Sr2Ca3Ni2 (C2/m)

Sr2Ca3Ni2 was derived from Sr2Ca3Pt2 (C2/m) by replacing Pt by Ni.

The geometry is from r2SCAN (500 eV cutoff) under symmetry constraints. Values from the hybrid HSE06, PBEsol and the machine-learned potential PET-OMat-S follow a separate relaxation.

Computing times, on virtual CPUs of a shared AMD EPYC server
Method | k-points | One run
r2SCAN | 9×9×4 | 99 s on 1 CPU
PBEsol | 9×9×4 | 69 s on 1 CPU
r2SCAN (second run) | 9×9×4 | 98 s on 2 CPUs
HSE06 | 7×7×3 | 56 s on 4 CPUs
PET-OMat-S | n/a | under 1 s on 1 CPU
One run is the wall time to compute the 7-atom cell from scratch, at fixed geometry with those k-points, plus any analysis of its bands, orbitals and charges, which differs between methods.

The properties listed below are for a state with no moment on Ni. HSE06 tends to make a metal's bands too wide and its moments too large, so a GGA is often nearer to measurement. The density of states is a broadened average over interpolated bands, and can be 20% or more from the value at the Fermi level itself.

data_Sr2Ca3Ni2
_symmetry_space_group_name_H-M 'C2/m'
_symmetry_Int_Tables_number 12
_cell_length_a 12.928
_cell_length_b 4.061
_cell_length_c 9.344
_cell_angle_alpha 90
_cell_angle_beta 115.25
_cell_angle_gamma 90
loop_
_atom_site_label
_atom_site_fract_x
_atom_site_fract_y
_atom_site_fract_z
Ca1 0 0 0
Ca2 0.1282 0 0.424
Sr1 0.3304 0 0.2031
Ni1 0.6665 0 0.233

Property | r2SCAN | HSE06 | PBEsol | PET-OMat-S
Formation energy (eV/atom) | 0.048 | 0.016 | 0.002 | −0.029
Volume per atom (Å³) | 31.69 | 32.50 | 29.84 | 31.28
Bulk modulus (GPa) | 23 | 22 | 25 | 24
Density of states at E_F (states/eV per atom) | 0.53 | 0.38 | 0.51 | n/a
Shear modulus (GPa) | 11 | 12 | 13 | 13
Debye temperature from elasticity (K) | 201 | 204 | 213 | 212
Highest phonon at Γ (cm⁻¹) | n/a | 185 | 194 | 190

It has no band gap in r2SCAN. It has none in HSE06 either.

At 0 K, PBEsol finds no imaginary vibration at the zone centre. In r2SCAN it is unstable against its elements.